Relaxed structures: HgGeAsBi

In HgGeAsBi, every Ge atom was replaced by Si, Sn or Pb. Each began in the structure of HgGeAsBi, and the atoms and the lattice relaxed within its symmetry.

HgSnAsBi (R3m), held on the lattice of HgGeAsBi, relaxed in PBE (VASP):
{"group": "R3m", "cell": {"a": 4.343, "c": 23.297}, "sites": [["As", "3a", 0, 0, 0.3789], ["Bi", "3a", 0, 0, 0.879], ["Hg", "3a", 0, 0, 0.4897], ["Sn", "3a", 0, 0, 0.0024]]}
